BaLa3 (P4/mmm)

The starting structure is a calculated one from the Alexandria database (agm003162989).

r2SCAN: meta-GGA DFT (our DFT code), gave the structure
PBEsol: plane-wave DFT (our DFT code), relaxed for itself

Computing times, on virtual CPUs of a shared AMD EPYC server
Method | k-points | One run
r2SCAN (our DFT code) | 11×11×4 | 52 s on 1 CPU
r2SCAN (VASP) | 11×11×4 | not given
PBEsol (our DFT code) | 11×11×4 | 32 s on 1 CPU
LAK (VASP) | 11×11×4 | not given
HSE06 (our DFT code) | 9×9×3 | 38 s on 4 CPUs
One run is the wall time to compute the 4-atom cell from scratch, at fixed geometry with those k-points, plus any analysis of its bands, orbitals and charges, which differs between methods.

The plasma energy is the unscreened one, from the bands' slopes on the Fermi surface, which was sampled on a fine grid of its own, and not on the k-mesh. It is not the plasmon's energy, which is shifted by transitions between bands. Among metals that have been measured, Drude fits to optical data mostly come within 10% of such values for simple and noble metals. They are up to about 40% lower for transition metals and their compounds, and lower still for strongly correlated ones. The mean over directions is a root mean square. The product ρλ of resistivity and mean free path follows from the Fermi surface alone, which was sampled on a fine grid of its own, and not on the k-mesh. It assumes one mean free path λ for all electrons, and gives neither ρ nor λ by itself. The smaller it is, the less resistivity a thin film's or wire's surfaces add. As a guide to real films it is rough: among metals that have been measured, fits to resistivity against thickness match it for some, and are larger for most, at times tenfold. The mean over directions is a harmonic one.

The crystal is tetragonal (P4/mmm). Its primitive cell in POSCAR format:
BaLa3
1.0
3.8384 0 0
0 3.8384 0
0 0 11.3403
Ba La
1 3
Direct
0 0 0
0 0 0.5
0.5 0.5 0.2862
0.5 0.5 0.7138

Formation energy (eV/atom): r2SCAN gives 0.082, PBEsol gives 0.066
Volume per atom (Å³): r2SCAN gives 41.77, PBEsol gives 37.66
Drude plasma energy (mean over directions), in eV: r2SCAN gives 3.56, PBEsol gives 4.01
Resistivity times mean free path, ρλ (mean over directions), in 10⁻¹⁶ Ω m²: r2SCAN gives 15.6, PBEsol gives 13.3

It has no band gap in r2SCAN, and the states at the Fermi level are mainly La d. It has none in HSE06 either. LDA in the program GPAW has no result, as it didn't converge within the allowed steps.

At 0 K, PBEsol finds no imaginary vibration in a supercell of 128 atoms, though the machine-learned potential PET-MAD-S 1.6 finds it unstable, with imaginary vibration in a supercell of 64 atoms (down to 25i cm⁻¹). In r2SCAN it is unstable against its elements.